Cs2MnI6O18 (R-3)

The starting structure is that of Cs2TiI6O18 (R-3), with Ti replaced by Mn.

VASP relaxed the atoms and the lattice in PBE+U, with PBE PAW potentials (O, Mn_pv, I, Cs_sv), a 520 eV cutoff, Gaussian smearing of 0.05 eV, U = 3.9 eV on Mn d and 3×3×3 k-points along the computed cell's own vectors. r2SCAN was run once at that geometry, with no U, from the same starting spins. The spins are collinear and spin–orbit coupling is left out, so no moment has an orbital part. An atom's moment is the part within a sphere round it, so the atoms' moments needn't add up to the cell's. In a test, such moments on V to Ni lay typically 0.2 to 0.4 μB from measured ordered moments.

Computing times, on virtual CPUs of a shared Intel Xeon server
Method | k-points | Work | Runs | Total CPU time
PBE+U (VASP) | 3×3×3 | 1 cell of 27 atoms, relaxed | 2 | 41 min
r2SCAN (VASP) | 3×3×3 | 1 cell of 27 atoms, fixed geometry | 1 | 49 min
A total includes any relaxation, mostly from another method's geometry, and further runs for band edges, spin states, other properties or references, whose cells and meshes can differ.

The PBE+U formation energy is against the pure elements, each relaxed by the same method but with no U on Mn. It includes the fitted corrections of Wang et al. (2021) that the Materials Project uses: −0.687 eV for each O and −1.668 eV for each Mn. In a test on known compounds, such values lay typically 0.05 eV per atom from measured enthalpies, and over 0.18 in one case of ten. It doesn't show whether the crystal is stable against other compounds.

The crystal is trigonal (R-3). Its 27-atom cell in POSCAR format:
Cs2MnI6O18
1.0
5.9233 3.4198 3.9712
-5.9233 3.4198 3.9712
0 -6.8397 3.9712
O Mn I Cs
18 1 6 2
Direct
0.5503 0.323 0.3294
0.3294 0.5503 0.323
0.323 0.3294 0.5503
0.4497 0.677 0.6706
0.6706 0.4497 0.677
0.677 0.6706 0.4497
0.9011 0.2948 0.3955
0.3955 0.9011 0.2948
0.2948 0.3955 0.9011
0.0989 0.7052 0.6045
0.6045 0.0989 0.7052
0.7052 0.6045 0.0989
0.6847 0.113 0.1039
0.1039 0.6847 0.113
0.113 0.1039 0.6847
0.3153 0.887 0.8961
0.8961 0.3153 0.887
0.887 0.8961 0.3153
0.5 0.5 0.5
0.6985 0.1509 0.3367
0.3367 0.6985 0.1509
0.1509 0.3367 0.6985
0.3015 0.8491 0.6633
0.6633 0.3015 0.8491
0.8491 0.6633 0.3015
0.1656 0.1656 0.1656
0.8344 0.8344 0.8344

Spin moments in μB, in the same order of atoms:
PBE+U: −0.03 −0.03 −0.03 −0.03 −0.03 −0.03 0.00 0.00 0.00 0.00 0.00 0.00 −0.01 −0.01 −0.01 −0.01 −0.01 −0.01 3.16 0.01 0.01 0.01 0.01 0.01 0.01 0.00 0.00
r2SCAN: 0.00 0.00 0.00 0.00 0.00 0.00 0.01 0.01 0.01 0.01 0.01 0.01 −0.01 −0.01 −0.01 −0.01 −0.01 −0.01 2.89 0.01 0.01 0.01 0.01 0.01 0.01 0.00 0.00

Property | Method and value
Net spin moment of the 27-atom cell | PBE+U gives 3.00 μB, r2SCAN gives 3.00 μB
Formation energy | PBE+U gives −1.135 eV/atom
Volume | PBE+U gives 17.88 Å³ per atom

In PBE+U the state given has parallel spins, and a gap at the computed k-points. Its spins started with sizes of 5 μB on Mn. The crystal was relaxed from a start with parallel spins. No other order was tried, so the true one is left open. The relaxation kept the symmetry of the atoms and their starting spins. Any distortions of under 0.02 Å were then averaged out.